Relaxed structures: K2CaCdSb2

In K2CaCdSb2, a fraction x of the Sb atoms was replaced by Bi. Every composition used one cell of 12 atoms with 4 of these sites, and the atoms and the lattice relaxed.

K2CaCdSb2 (P-4m2), relaxed in HISS (our DFT code):
{"group": "P-4m2", "cell": {"a": 4.993, "c": 8.417}, "sites": [["Ca", "1a", 0, 0, 0], ["Cd", "1b", 0.5, 0.5, 0], ["K", "2g", 0, 0.5, 0.6437], ["Sb", "2g", 0, 0.5, 0.2092]]}

K2CaCdSb2 (P-4m2), relaxed in LDA (CP2K):
{"group": "P-4m2", "cell": {"a": 4.851, "c": 8.179}, "sites": [["Ca", "1a", 0, 0, 0], ["Cd", "1b", 0.5, 0.5, 0], ["K", "2g", 0, 0.5, 0.6472], ["Sb", "2g", 0, 0.5, 0.2153]]}

K4Ca2Cd2BiSb3 (Fmm2), relaxed in PBEsol (our DFT code):
{"group": "Fmm2", "cell": {"a": 9.869, "b": 9.883, "c": 16.73}, "sites": [["Bi", "4a", 0, 0, 0.1403], ["Ca", "8d", 0.2498, 0, 0.2509], ["Cd", "8c", 0, 0.2481, 0.751], ["K", "4a", 0, 0, 0.4275], ["K", "4a", 0, 0, 0.924], ["K", "8b", 0.25, 0.25, 0.0731], ["Sb", "4a", 0, 0, 0.6454], ["Sb", "8b", 0.25, 0.25, 0.3564]]}

K4Ca2Cd2BiSb3 (Fmm2), relaxed in r2SCAN (our DFT code):
{"group": "Fmm2", "cell": {"a": 10.002, "b": 10.014, "c": 16.866}, "sites": [["Bi", "4a", 0, 0, 0.1408], ["Ca", "8d", 0.2496, 0, 0.2508], ["Cd", "8c", 0, 0.2483, 0.7509], ["K", "4a", 0, 0, 0.4278], ["K", "4a", 0, 0, 0.9243], ["K", "8b", 0.25, 0.25, 0.0729], ["Sb", "4a", 0, 0, 0.6459], ["Sb", "8b", 0.25, 0.25, 0.356]]}

K4Ca2Cd2BiSb3 (Fmm2), relaxed in HISS (our DFT code):
{"group": "Fmm2", "cell": {"a": 10.015, "b": 10.029, "c": 16.92}, "sites": [["Bi", "4a", 0, 0, 0.1421], ["Ca", "8d", 0.2497, 0, 0.2508], ["Cd", "8c", 0, 0.2481, 0.7509], ["K", "4a", 0, 0, 0.429], ["K", "4a", 0, 0, 0.9256], ["K", "8b", 0.25, 0.25, 0.0716], ["Sb", "4a", 0, 0, 0.6471], ["Sb", "8b", 0.25, 0.25, 0.3547]]}

K4Ca2Cd2BiSb3 (Fmm2), relaxed in LDA (CP2K):
{"group": "Fmm2", "cell": {"a": 9.73, "b": 9.743, "c": 16.426}, "sites": [["Bi", "4a", 0, 0, 0.1392], ["Ca", "8d", 0.2498, 0, 0.2508], ["Cd", "8c", 0, 0.2481, 0.7509], ["K", "4a", 0, 0, 0.4272], ["K", "4a", 0, 0, 0.924], ["K", "8b", 0.25, 0.25, 0.0734], ["Sb", "4a", 0, 0, 0.6438], ["Sb", "8b", 0.25, 0.25, 0.3578]]}

K2CaCdBiSb (I212121), relaxed in r2SCAN (our DFT code):
{"group": "I2_12_12_1", "cell": {"a": 7.101, "b": 7.105, "c": 16.946}, "sites": [["Bi", "4c", 0, 0.25, 0.8906], ["Ca", "4b", 0.25, 0.4994, 0], ["Cd", "4b", 0.25, 0.0036, 0.5], ["K", "4c", 0, 0.25, 0.178], ["K", "4c", 0, 0.25, 0.6744], ["Sb", "4c", 0, 0.25, 0.3957]]}

K2CaCdBiSb (I212121), relaxed in HISS (our DFT code):
{"group": "I2_12_12_1", "cell": {"a": 7.111, "b": 7.115, "c": 17.004}, "sites": [["Bi", "4c", 0, 0.25, 0.8919], ["Ca", "4b", 0.25, 0.4994, 0], ["Cd", "4b", 0.25, 0.0039, 0.5], ["K", "4c", 0, 0.25, 0.1792], ["K", "4c", 0, 0.25, 0.6758], ["Sb", "4c", 0, 0.25, 0.397]]}

K2CaCdBiSb (I212121), relaxed in LDA (CP2K):
{"group": "I2_12_12_1", "cell": {"a": 6.908, "b": 6.911, "c": 16.492}, "sites": [["Bi", "4c", 0, 0.25, 0.8891], ["Ca", "4b", 0.25, 0.4997, 0], ["Cd", "4b", 0.25, 0.0038, 0.5], ["K", "4c", 0, 0.25, 0.1774], ["K", "4c", 0, 0.25, 0.6741], ["Sb", "4c", 0, 0.25, 0.3937]]}

K4Ca2Cd2Bi3Sb (Fmm2), relaxed in PBEsol (our DFT code):
{"group": "Fmm2", "cell": {"a": 9.947, "b": 9.958, "c": 16.903}, "sites": [["Bi", "4a", 0, 0, 0.36], ["Bi", "8b", 0.25, 0.25, 0.1419], ["Ca", "8c", 0, 0.2498, 0.2509], ["Cd", "8d", 0.248, 0, 0.751], ["K", "4a", 0, 0, 0.072], ["K", "4a", 0, 0, 0.5756], ["K", "8b", 0.25, 0.25, 0.425], ["Sb", "4a", 0, 0, 0.8549]]}

K4Ca2Cd2Bi3Sb (Fmm2), relaxed in r2SCAN (our DFT code):
{"group": "Fmm2", "cell": {"a": 10.076, "b": 10.085, "c": 17.029}, "sites": [["Bi", "4a", 0, 0, 0.3596], ["Bi", "8b", 0.25, 0.25, 0.1423], ["Ca", "8c", 0, 0.2497, 0.2508], ["Cd", "8d", 0.2482, 0, 0.751], ["K", "4a", 0, 0, 0.0717], ["K", "4a", 0, 0, 0.5754], ["K", "8b", 0.25, 0.25, 0.4253], ["Sb", "4a", 0, 0, 0.8545]]}

K4Ca2Cd2Bi3Sb (Fmm2), relaxed in HISS (our DFT code):
{"group": "Fmm2", "cell": {"a": 10.091, "b": 10.101, "c": 17.091}, "sites": [["Bi", "4a", 0, 0, 0.3582], ["Bi", "8b", 0.25, 0.25, 0.1436], ["Ca", "8c", 0, 0.2497, 0.2508], ["Cd", "8d", 0.248, 0, 0.7509], ["K", "4a", 0, 0, 0.0706], ["K", "4a", 0, 0, 0.574], ["K", "8b", 0.25, 0.25, 0.4266], ["Sb", "4a", 0, 0, 0.8532]]}

K4Ca2Cd2Bi3Sb (Fmm2), relaxed in LDA (CP2K):
{"group": "Fmm2", "cell": {"a": 9.801, "b": 9.81, "c": 16.561}, "sites": [["Bi", "4a", 0, 0, 0.361], ["Bi", "8b", 0.25, 0.25, 0.1406], ["Ca", "8c", 0, 0.2498, 0.2508], ["Cd", "8d", 0.2481, 0, 0.7509], ["K", "4a", 0, 0, 0.0724], ["K", "4a", 0, 0, 0.5757], ["K", "8b", 0.25, 0.25, 0.4249], ["Sb", "4a", 0, 0, 0.8564]]}

K2CaCdBi2 (P-4m2), relaxed in HSE06 (our DFT code):
{"group": "P-4m2", "cell": {"a": 5.07, "c": 8.598}, "sites": [["Bi", "2g", 0, 0.5, 0.2146], ["Ca", "1a", 0, 0, 0], ["Cd", "1b", 0.5, 0.5, 0], ["K", "2g", 0, 0.5, 0.6482]]}

K2CaCdBi2 (P-4m2), relaxed in HISS (our DFT code):
{"group": "P-4m2", "cell": {"a": 5.067, "c": 8.589}, "sites": [["Bi", "2g", 0, 0.5, 0.2131], ["Ca", "1a", 0, 0, 0], ["Cd", "1b", 0.5, 0.5, 0], ["K", "2g", 0, 0.5, 0.6464]]}

K2CaCdBi2 (P-4m2), relaxed in LDA (CP2K):
{"group": "P-4m2", "cell": {"a": 4.92, "c": 8.315}, "sites": [["Bi", "2g", 0, 0.5, 0.2191], ["Ca", "1a", 0, 0, 0], ["Cd", "1b", 0.5, 0.5, 0], ["K", "2g", 0, 0.5, 0.6498]]}
